Tetragonal Sr2ZrCrO6 from first principles

Sr2ZrCrO6 was modelled from Sr2ZrVO6 (P4/mmm; itself made from SrVO3 by substitution) by replacing V by Cr.

Method
VASP relaxed the cell in PBEsol, with PBE PAW potentials (O, Cr_pv, Sr_sv, Zr_sv), a 520 eV cutoff, Gaussian smearing of 0.1 eV. A copy was also relaxed with the machine-learned potential PET-OMat-S.

Computing times, on virtual CPUs of a shared server
Method | k-points | One run
PBEsol (VASP) | 7×7×4 | 3.2 min on 4 CPUs
PET-OMat-S | n/a | under 1 s on 1 CPU
One run is the wall time to compute the 10-atom cell from scratch, at fixed geometry with those k-points, plus any analysis of its bands, orbitals and charges, which differs between methods.

A machine-learned potential finds that this structure, once disturbed, distorts and gains at least 26 meV per atom. The density of states is a broadened average over interpolated bands, and can be 20% or more from the value at the Fermi level itself. PBEsol often misses the gap of magnetic compounds like this one. The spins were started parallel, and another order may lie lower.

Properties
Property | Method and value
Formation energy (eV/atom) | PBEsol gives −2.886
Spin moment per atom (μB) | PBEsol gives 0.20
Volume per atom (Å³) | PBEsol gives 12.64, PET-OMat-S gives 13.20
Bulk modulus (GPa) | PET-OMat-S gives 153
Density of states at E_F (states/eV per atom) | PBEsol gives 0.39

It has no band gap in PBEsol, and the states at the Fermi level are mainly Cr d and O p.

Stability
At 0 K, PET-OMat-S finds it unstable, with imaginary vibration at the zone centre (down to 150i cm⁻¹).

Structure
The crystal is tetragonal (P4/mmm). Its primitive cell in POSCAR format:
Sr2ZrCrO6
1.0
4.0076 0 0
0 4.0076 0
0 0 7.8677
O Cr Sr Zr
6 1 2 1
Direct
0.5 0.5 0.7657
0.5 0 0.5
0 0.5 0.5
0.5 0.5 0.2343
0.5 0 0
0 0.5 0
0.5 0.5 0
0 0 0.7693
0 0 0.2307
0.5 0.5 0.5